Tetragonal Rb2Li2SeTe from first principles

Rb2Li2SeTe was modelled from K2Li2SeTe (P4mm) by replacing K by Rb.

Method
VASP relaxed the cell in r2SCAN, with PBE PAW potentials (Li_sv, Se, Rb_sv, Te), a 520 eV cutoff, Gaussian smearing of 0.02 eV. That geometry also served for the hybrid HSE06 (VASP).

Computing times, on virtual CPUs of a shared Intel Xeon server
Method | k-points | One run
r2SCAN (VASP) | 6×6×3 | 2.1 min on 1 CPU
mBJ (VASP) | 6×6×3 | 2.4 min on 1 CPU
MS-PBEl (VASP) | 6×6×3 | 1.7 min on 1 CPU
TPSSh (VASP) | 3×3×2 | 2.7 min on 1 CPU
HSE06 (VASP) | 4×4×2 | 2 min on 4 CPUs
One run is the wall time to compute the 6-atom cell from scratch, at fixed geometry with those k-points, plus any analysis of its bands, orbitals and charges, which differs between methods. Semilocal runs correct the energies, forces and stresses of HSE06 (VASP) for a coarse k-mesh, and a single run's time leaves them out.

Spin-orbit coupling is left out of the gap, though the crystal holds Te. A mobility here is the drift mobility that phonons alone allow, with no impurities, defects or alloy disorder; a Hall mobility can be 0.6 to 2 times that. It is from the Boltzmann equation at the r2SCAN geometry, with bands fitted to a separate HSE06 run and spin–orbit coupling added. The phonons and couplings are PBEsol's, as the program for them takes no meta-GGA. The phonons are adjusted to match the speeds of sound and zone-centre vibrations of r2SCAN (VASP), and PBEsol's permittivity is lowered by a rule tuned to measured ones. In tests with r2SCAN the mobility was 0.7 to 1.2 times the highest measured one for the purest crystals (Si, Ge, GaAs and InP). Across 33 crystals this ratio was typically 1.3, as it was with PBEsol, and between 0.8 and 5 in four cases out of five. A change of under about 10% can be numerical. The HSE06 k-mesh is coarse, which can put its gap about 0.05 eV off.

Structure
Tetragonal, P4mm (No. 99), with a = 4.781 Å, c = 7.751 Å
Li 2c (0, 1/2, 0.682)
Rb 1a (0, 0, 0.000), 1b (1/2, 1/2, 0.321)
Se 1b (1/2, 1/2, 0.853)
Te 1a (0, 0, 0.485)

Properties
Property | Method and value
Band gap (eV) | r2SCAN gives 2.82, HSE06 gives 3.08
Formation energy (eV/atom) | r2SCAN gives −1.318
Volume per atom (Å³) | r2SCAN gives 29.53
Electron mobility at 300 K (mean over directions), in cm²/(V s) | r2SCAN gives 83.6

In r2SCAN the valence edge is mainly Te p and Se p; the conduction edge is mainly Rb s, Se s and Te s.

Stability
At 0 K, r2SCAN finds no imaginary vibration at the zone centre.